Relaxed structures: Cr3Rh

Shear strain was applied to Cr3Rh between [110] and [001]. The strain is the decrease of the right angle between them, in hundredths of a radian. Only the atoms relaxed in the strained cells.

Cr3Rh (Pm-3n), relaxed in r2SCAN:
{"group": "Pm-3n", "cell": {"a": 4.593}, "sites": [["Cr", "6c", 0, 0.5, 0.25], ["Rh", "2a", 0, 0, 0]]}

Cr3Rh (Pm-3n), relaxed in HSE06:
{"group": "Pm-3n", "cell": {"a": 4.567}, "sites": [["Cr", "6c", 0, 0.5, 0.25], ["Rh", "2a", 0, 0, 0]]}

Cr3Rh (Pm-3n), +1.5% shear strain between [110] and [001], relaxed in r2SCAN:
{"group": "C2/c", "cell": {"a": 6.496, "b": 6.496, "c": 4.593, "beta": 90.86}, "sites": [["Cr", "4e", 0, 0.4988, 0.75], ["Cr", "8f", 0.125, 0.125, 0.9988], ["Rh", "4d", 0.25, 0.25, 0.5]]}

Cr3Rh (Pm-3n), +1.5% shear strain between [110] and [001], relaxed in PBEsol:
{"group": "C2/c", "cell": {"a": 6.467, "b": 6.467, "c": 4.573, "beta": 90.86}, "sites": [["Cr", "4e", 0, 0.4988, 0.75], ["Cr", "8f", 0.125, 0.125, 0.9988], ["Rh", "4d", 0.25, 0.25, 0.5]]}

Cr3Rh (Pm-3n), +1.5% shear strain between [110] and [001], relaxed in HSE06:
{"group": "C2/c", "cell": {"a": 6.459, "b": 6.459, "c": 4.567, "beta": 90.86}, "sites": [["Cr", "4e", 0, 0.498, 0.75], ["Cr", "8f", 0.125, 0.1251, 0.9979], ["Rh", "4d", 0.25, 0.25, 0.5]]}

Cr3Rh (Pm-3n), +3% shear strain between [110] and [001], relaxed in r2SCAN:
{"group": "C2/c", "cell": {"a": 6.496, "b": 6.496, "c": 4.594, "beta": 91.72}, "sites": [["Cr", "4e", 0, 0.0024, 0.75], ["Cr", "8f", 0.125, 0.3748, 0.9975], ["Rh", "4d", 0.25, 0.25, 0.5]]}

Cr3Rh (Pm-3n), +3% shear strain between [110] and [001], relaxed in PBEsol:
{"group": "C2/c", "cell": {"a": 6.468, "b": 6.467, "c": 4.573, "beta": 91.72}, "sites": [["Cr", "4e", 0, 0.0025, 0.75], ["Cr", "8f", 0.125, 0.3749, 0.9974], ["Rh", "4d", 0.25, 0.25, 0.5]]}

Cr3Rh (Pm-3n), +3% shear strain between [110] and [001], relaxed in HSE06:
{"group": "C2/c", "cell": {"a": 6.459, "b": 6.459, "c": 4.567, "beta": 91.72}, "sites": [["Cr", "4e", 0, 0.0037, 0.75], ["Cr", "8f", 0.1248, 0.3746, 0.9959], ["Rh", "4d", 0.25, 0.25, 0.5]]}

Cr3Rh (Pm-3n), +4.5% shear strain between [110] and [001], relaxed in r2SCAN:
{"group": "C2/c", "cell": {"a": 6.497, "b": 6.496, "c": 4.594, "beta": 92.58}, "sites": [["Cr", "4e", 0, 0.0036, 0.75], ["Cr", "8f", 0.125, 0.3746, 0.9961], ["Rh", "4d", 0.25, 0.25, 0.5]]}

Cr3Rh (Pm-3n), +4.5% shear strain between [110] and [001], relaxed in PBEsol:
{"group": "C2/c", "cell": {"a": 6.469, "b": 6.467, "c": 4.574, "beta": 92.58}, "sites": [["Cr", "4e", 0, 0.0038, 0.75], ["Cr", "8f", 0.125, 0.3747, 0.9961], ["Rh", "4d", 0.25, 0.25, 0.5]]}

Cr3Rh (Pm-3n), +4.5% shear strain between [110] and [001], relaxed in HSE06:
{"group": "C2/c", "cell": {"a": 6.46, "b": 6.459, "c": 4.568, "beta": 92.58}, "sites": [["Cr", "4e", 0, 0.0053, 0.75], ["Cr", "8f", 0.1245, 0.3742, 0.9938], ["Rh", "4d", 0.25, 0.25, 0.5]]}
